Relaxed structures: Al6C3N2

The amount of O in Al6C3N2 was varied, by putting it in place of one C atom (4-fold site) in cells of 33 and 22 atoms. In each cell the atoms and the lattice relaxed.

O substituting for C (4-fold site) in Al6C3N2 (R-3m), 11.1% O, relaxed in PBE (VASP):
33
Lattice="0.0004 -5.6478 -0.0004 4.8913 2.8235 -0.0004 -1.6324 0.9425 13.4377" pbc="T T T"
C 0.009 -0.005 0.001
Al 0.005 -1.9 0.959
Al 3.235 -1.868 0.957
Al 1.648 0.945 0.959
N 0.001 -1.875 2.866
N 3.261 -1.883 2.864
N 1.624 0.937 2.866
Al -0.004 0.002 3.292
Al 1.628 -2.825 3.476
Al 3.26 0.002 3.476
O -0.002 0.001 5.264
C 1.629 -2.824 5.458
C 3.26 0.001 5.458
Al 3.289 -1.899 5.874
Al 0 -1.848 5.875
Al 1.6 0.924 5.875
Al 1.63 -2.824 7.674
Al 3.261 0 7.674
C 0.001 -1.873 7.984
C 3.269 -1.888 7.978
C 1.623 0.936 7.984
Al 0 0 8.189
Al 0.001 -1.953 9.997
Al 3.199 -1.847 9.99
Al 1.692 0.975 9.997
N -0.005 0.003 10.472
N 1.634 -2.824 10.588
N 3.263 -0.003 10.588
Al 0.007 -0.004 12.421
Al 1.63 -2.814 12.486
Al 3.252 -0.004 12.486
C -0.006 -1.878 13.417
C 1.623 0.945 13.417

O substituting for C (4-fold site) in Al6C3N2 (R-3m), 16.7% O, spin-polarized, relaxed in PBE (VASP):
22
Lattice="1.6061 2.7818 0 1.6469 -2.8054 -0.0603 -1.1078 0.6396 -27.8298" pbc="T T T"
C 1.919 0.746 -27.675
Al 0.3 1.681 -26.635
N 0.343 1.656 -24.805
Al 1.984 0.709 -24.134
C 2.015 0.691 -22.2
Al 0.403 1.621 -21.784
Al 2.052 0.669 -19.972
C 0.44 1.6 -19.56
Al 0.472 1.582 -17.624
N 2.112 0.635 -16.956
Al 2.152 0.612 -15.125
C 0.534 1.546 -14.074
Al 0.565 -0.326 -13.148
N 0.61 -0.352 -11.282
Al 0.606 1.504 -10.651
O 0.669 1.468 -8.878
Al -0.267 0.154 -7.7
Al 1.258 -0.727 -5.692
C 2.901 0.179 -5.334
Al 2.956 0.148 -3.384
N 1.344 -0.777 -2.656
Al 1.392 -0.804 -0.824
